Relaxed structures: TiCu

In TiCu, every Cu atom was replaced by Co, Ni, Ge or Ag. Each began in the structure of TiCu, and the atoms and the lattice relaxed within its symmetry.

TiCo (P4/nmm), spin-polarized, unstable to distortion according to a learned potential, relaxed in PBEsol (GPAW) (doubtful):
{"group": "P4/nmm", "origin": 2, "cell": {"a": 3.006, "c": 5.774}, "sites": [["Co", "2c", 0.25, 0.25, 0.8701], ["Ti", "2c", 0.25, 0.25, 0.3428]]}

TiGe (P4/nmm), relaxed in PBEsol (GPAW):
{"group": "P4/nmm", "origin": 2, "cell": {"a": 3.487, "c": 5.238}, "sites": [["Ge", "2c", 0.25, 0.25, 0.8576], ["Ti", "2c", 0.25, 0.25, 0.3685]]}

TiGe (P4/nmm), held on the lattice of TiCu, relaxed in PBEsol (GPAW):
{"group": "P4/nmm", "origin": 2, "cell": {"a": 3.079, "c": 5.835}, "sites": [["Ge", "2c", 0.25, 0.25, 0.8689], ["Ti", "2c", 0.25, 0.25, 0.3749]]}
